Relaxed structures: Na3CrCl6

In Na3CrCl6, one Cl atom in 24 was replaced by S, Se or Br. All runs used one cell of 40 atoms, in which the atoms and the lattice relaxed.

Na3CrCl6 (P-31c), spin-polarized, relaxed in r2SCAN:
{"group": "P-31c", "cell": {"a": 6.798, "c": 12.04}, "sites": [["Cl", "12i", 0.0565, 0.3795, 0.1346], ["Cr", "2c", "1/3", "2/3", 0.25], ["Na", "2a", 0, 0, 0.25], ["Na", "4f", "1/3", "2/3", 0.5411]]}

Na3CrCl6 (P-31c), spin-polarized, relaxed in PBEsol:
{"group": "P-31c", "cell": {"a": 6.804, "c": 11.927}, "sites": [["Cl", "12i", 0.0602, 0.3828, 0.6351], ["Cr", "2d", "1/3", "2/3", 0.75], ["Na", "2a", 0, 0, 0.25], ["Na", "4f", "1/3", "2/3", 0.0435]]}

Na3CrCl6 (P-31c), spin-polarized, relaxed in HSE06:
{"group": "P-31c", "cell": {"a": 6.856, "c": 12.135}, "sites": [["Cl", "12i", 0.0591, 0.3829, 0.6357], ["Cr", "2d", "1/3", "2/3", 0.75], ["Na", "2a", 0, 0, 0.25], ["Na", "4f", "1/3", "2/3", 0.0423]]}

S substituting for Cl in Na3CrCl6 (P-31c), 1 in 24, spin-polarized, relaxed in r2SCAN (doubtful):
40
Lattice="6.7865 -0.0067 0.0314 -3.399 5.8973 -0.0298 0.1088 -0.057 24.1786" pbc="T T T"
Na 3.352 1.935 0.428
Cl 1.931 3.953 1.586
Cl -0.986 5.548 1.641
S -0.897 2.209 1.741
Cr 0.023 3.832 2.979
Na 3.44 5.81 3.136
Cl 1.008 2.217 4.422
Cl -1.865 3.912 4.422
Cl 1.038 5.534 4.41
Na 3.463 1.891 5.607
Na 0.091 3.9 6.512
Cl 2.476 0.283 7.721
Cl 5.393 1.881 7.722
Cl 2.557 3.609 7.705
Na -3.326 5.865 9.044
Cr 3.471 1.931 9.102
Cl 4.485 0.31 10.503
Cl 1.548 1.863 10.486
Cl 4.36 3.632 10.491
Na 0.07 3.905 11.579
Na 3.459 1.938 12.596
Cl -0.843 2.219 13.71
Cl 1.98 3.964 13.718
Cl -0.941 5.539 13.704
Na 0.064 -0.017 15.097
Cr 0.059 3.91 15.098
Cl 0.955 2.218 16.496
Cl -1.864 3.979 16.481
Cl 1.068 5.538 16.493
Na 3.444 1.941 17.619
Na 0.042 3.914 18.596
Cl 2.421 0.317 19.743
Cl 2.527 3.632 19.747
Cl 5.348 1.878 19.753
Cr 3.429 1.944 21.133
Na 6.832 -0.029 21.152
Cl 4.439 0.301 22.514
Cl 1.504 1.886 22.531
Cl 4.341 3.628 22.525
Na 0.03 3.949 23.659

S substituting for Cl in Na3CrCl6 (P-31c), 1 in 24, spin-polarized, relaxed in PBEsol:
40
Lattice="6.7918 -0.0083 0.0393 -3.4031 5.9046 -0.0241 0.1386 -0.0183 23.8758" pbc="T T T"
Na 3.34 1.938 0.517
Cl 1.89 4.009 1.593
Cl -1.033 5.486 1.592
S -0.9 2.234 1.736
Cr -0.035 3.789 2.887
Na 3.429 5.834 3.115
Cl 0.983 2.253 4.341
Cl 0.997 5.534 4.305
Cl -1.82 3.98 4.396
Na 3.482 1.906 5.482
Na 0.12 3.936 6.455
Cl 2.501 0.33 7.617
Cl 5.392 1.897 7.62
Cl 2.598 3.617 7.599
Na -3.315 5.894 8.925
Cr 3.491 1.953 8.98
Cl 1.588 1.885 10.344
Cl 4.492 0.351 10.363
Cl 4.367 3.634 10.353
Na 0.085 3.928 11.406
Na 3.478 1.962 12.471
Cl -0.915 5.545 13.542
Cl -0.813 2.264 13.551
Cl 1.977 3.996 13.554
Na 0.088 0.005 14.912
Cr 0.08 3.938 14.918
Cl 0.967 2.264 16.296
Cl -1.819 4.012 16.286
Cl 1.08 5.549 16.292
Na 3.474 1.966 17.393
Na 0.076 3.945 18.409
Cl 2.476 0.358 19.53
Cl 5.365 1.908 19.539
Cl 2.573 3.639 19.533
Na 6.871 -0.005 20.914
Cr 3.469 1.971 20.904
Cl 4.477 0.36 22.27
Cl 1.567 1.898 22.278
Cl 4.354 3.641 22.277
Na 0.067 3.959 23.324

Se substituting for Cl in Na3CrCl6 (P-31c), 1 in 24, spin-polarized, relaxed in r2SCAN (doubtful):
40
Lattice="6.7964 -0.0178 0.0507 -3.4136 5.9161 -0.0512 0.176 -0.1039 24.2429" pbc="T T T"
Na 3.261 1.934 0.368
Cl 1.964 3.959 1.591
Se -0.907 2.102 1.693
Cl -0.935 5.563 1.685
Cr 0.09 3.851 3.021
Na -3.28 5.761 3.169
Cl 1.078 2.213 4.44
Cl -1.807 3.879 4.46
Cl 1.101 5.53 4.465
Na 3.511 1.862 5.661
Na 0.141 3.874 6.548
Cl 2.527 0.246 7.772
Cl 5.445 1.846 7.779
Cl 2.604 3.575 7.752
Na -3.298 5.852 9.065
Cr 3.518 1.898 9.152
Cl 1.591 1.832 10.531
Cl 4.402 3.604 10.539
Cl 4.531 0.28 10.557
Na 0.106 3.884 11.605
Na 3.496 1.913 12.645
Cl -0.814 2.202 13.74
Cl -0.911 5.525 13.726
Cl 2.01 3.947 13.751
Na 0.1 -0.038 15.13
Cr 0.085 3.897 15.125
Cl 0.975 2.207 16.529
Cl -1.843 3.974 16.501
Cl 1.092 5.528 16.519
Na 3.47 1.921 17.642
Na 0.058 3.91 18.626
Cl 2.432 0.307 19.765
Cl 5.368 1.852 19.784
Cl 2.553 3.621 19.768
Na 6.855 -0.058 21.201
Cr 3.446 1.931 21.156
Cl 4.439 0.272 22.534
Cl 1.511 1.885 22.549
Cl 4.365 3.609 22.55
Na 0.05 3.956 23.705

Se substituting for Cl in Na3CrCl6 (P-31c), 1 in 24, spin-polarized, relaxed in PBEsol:
40
Lattice="6.8018 -0.0206 0.0589 -3.4189 5.9219 -0.0488 0.208 -0.0786 23.9411" pbc="T T T"
Na 3.247 1.939 0.457
Cl 1.929 4.025 1.581
Cl -0.984 5.498 1.636
Se -0.906 2.124 1.695
Cr 0.041 3.809 2.922
Na -3.294 5.775 3.143
Cl 1.066 2.246 4.346
Cl 1.052 5.522 4.35
Cl -1.764 3.933 4.434
Na 3.531 1.871 5.538
Na 0.17 3.899 6.485
Cl 2.643 3.573 7.647
Cl 2.556 0.283 7.669
Cl 5.445 1.854 7.678
Na -3.286 5.873 8.945
Cr 3.539 1.911 9.031
Cl 4.54 0.312 10.419
Cl 1.633 1.845 10.391
Cl 4.41 3.599 10.401
Na 0.121 3.898 11.431
Na 3.518 1.929 12.521
Cl -0.782 2.238 13.579
Cl 2.008 3.97 13.586
Cl -0.884 5.521 13.563
Na 0.125 -0.024 14.946
Cr 0.106 3.916 14.944
Cl 0.989 2.244 16.328
Cl -1.798 3.996 16.305
Cl 1.104 5.529 16.318
Na 3.499 1.935 17.417
Na 0.091 3.931 18.438
Cl 2.485 0.337 19.554
Cl 5.384 1.87 19.57
Cl 2.597 3.616 19.554
Cr 3.485 1.947 20.928
Na 6.893 -0.044 20.963
Cl 4.478 0.323 22.292
Cl 1.571 1.887 22.296
Cl 4.377 3.612 22.3
Na 0.085 3.957 23.365

Br substituting for Cl in Na3CrCl6 (P-31c), 1 in 24, spin-polarized, relaxed in r2SCAN:
40
Lattice="6.8089 -0.006 0.0195 -3.4096 5.9102 -0.025 0.0679 -0.0614 24.1457" pbc="T T T"
Na 3.262 1.955 0.437
Br -0.916 2.123 1.566
Cl 1.94 4.013 1.63
Cl -0.985 5.555 1.669
Cr 0.051 3.924 3.042
Na -3.342 5.816 3.105
Cl 0.978 2.225 4.413
Cl -1.854 3.953 4.455
Cl 1.06 5.54 4.453
Na 3.454 1.926 5.574
Na 0.058 3.896 6.557
Cl 2.443 0.295 7.691
Cl 5.375 1.863 7.697
Cl 2.55 3.619 7.685
Cr 3.452 1.928 9.078
Na -3.362 5.872 9.051
Cl 4.459 0.299 10.472
Cl 1.53 1.871 10.462
Cl 4.354 3.624 10.465
Na 0.042 3.905 11.57
Na 3.444 1.933 12.583
Cl -0.868 2.214 13.688
Cl 1.956 3.967 13.69
Cl -0.972 5.539 13.68
Na 0.04 -0.028 15.083
Cr 0.035 3.909 15.074
Cl 0.936 2.219 16.468
Cl -1.887 3.975 16.456
Cl 1.045 5.541 16.462
Na 3.436 1.938 17.586
Na 0.025 3.917 18.582
Cl 2.41 0.319 19.701
Cl 5.348 1.876 19.715
Cl 2.531 3.642 19.694
Na 6.827 -0.033 21.118
Cr 3.422 1.95 21.089
Cl 4.414 0.308 22.483
Cl 1.49 1.903 22.462
Cl 4.327 3.634 22.488
Na 0.03 3.94 23.612

Br substituting for Cl in Na3CrCl6 (P-31c), 1 in 24, spin-polarized, relaxed in PBEsol:
40
Lattice="6.8136 -0.0065 0.0196 -3.4124 5.9148 -0.026 0.0693 -0.0658 23.9119" pbc="T T T"
Na 3.263 1.958 0.466
Br -0.897 2.143 1.551
Cl 1.916 4.027 1.614
Cl -0.98 5.536 1.657
Cr 0.05 3.927 3.009
Na -3.345 5.818 3.079
Cl 0.967 2.248 4.359
Cl -1.832 3.954 4.404
Cl 1.049 5.524 4.402
Na 3.456 1.927 5.491
Na 0.057 3.899 6.52
Cl 2.453 0.317 7.62
Cl 5.354 1.863 7.627
Cl 2.564 3.603 7.614
Cr 3.453 1.93 8.99
Na -3.366 5.877 8.962
Cl 4.45 0.321 10.365
Cl 1.553 1.871 10.354
Cl 4.341 3.608 10.358
Na 0.041 3.907 11.428
Na 3.445 1.932 12.489
Cl -0.854 2.231 13.559
Cl 1.934 3.969 13.561
Cl -0.963 5.519 13.554
Na 0.04 -0.032 14.938
Cr 0.036 3.908 14.927
Cl 0.925 2.235 16.301
Cl -1.864 3.975 16.292
Cl 1.037 5.518 16.298
Na 3.44 1.933 17.389
Na 0.026 3.913 18.43
Cl 2.425 0.333 19.518
Cl 5.331 1.868 19.531
Cl 2.548 3.618 19.509
Na 6.835 -0.041 20.915
Cr 3.427 1.945 20.888
Cl 1.516 1.895 22.24
Cl 4.412 0.327 22.265
Cl 4.318 3.612 22.266
Na 0.032 3.94 23.351

Br substituting for Cl in Na3CrCl6 (P-31c), 1 in 24, spin-polarized, relaxed in HSE06:
40
Lattice="6.8688 -0.0037 0.0198 -3.4376 5.9595 -0.0236 0.0691 -0.055 24.3326" pbc="T T T"
Na 3.294 1.973 0.46
Br -0.913 2.165 1.59
Cl 1.94 4.04 1.66
Cl -0.976 5.586 1.695
Cr 0.054 3.959 3.068
Na -3.369 5.864 3.126
Cl 0.979 2.264 4.436
Cl -1.849 3.986 4.476
Cl 1.059 5.573 4.475
Na 3.485 1.945 5.601
Na 0.059 3.931 6.623
Cl 2.48 0.317 7.763
Cl 5.402 1.887 7.768
Cl 2.58 3.633 7.757
Cr 3.484 1.948 9.148
Na -3.388 5.923 9.121
Cl 4.486 0.321 10.54
Cl 1.566 1.895 10.53
Cl 4.388 3.638 10.533
Na 0.044 3.941 11.645
Na 3.476 1.955 12.694
Cl -0.868 2.258 13.807
Cl 1.954 4.001 13.81
Cl -0.965 5.575 13.8
Na 0.039 -0.023 15.2
Cr 0.036 3.947 15.191
Cl 0.94 2.263 16.583
Cl -1.881 4.008 16.571
Cl 1.04 5.579 16.577
Na 3.466 1.962 17.711
Na 0.025 3.956 18.74
Cl 2.447 0.344 19.869
Cl 5.373 1.906 19.883
Cl 2.557 3.659 19.864
Na 6.888 -0.024 21.281
Cr 3.453 1.974 21.256
Cl 4.441 0.335 22.648
Cl 1.526 1.927 22.629
Cl 4.358 3.654 22.65
Na 0.029 3.979 23.779
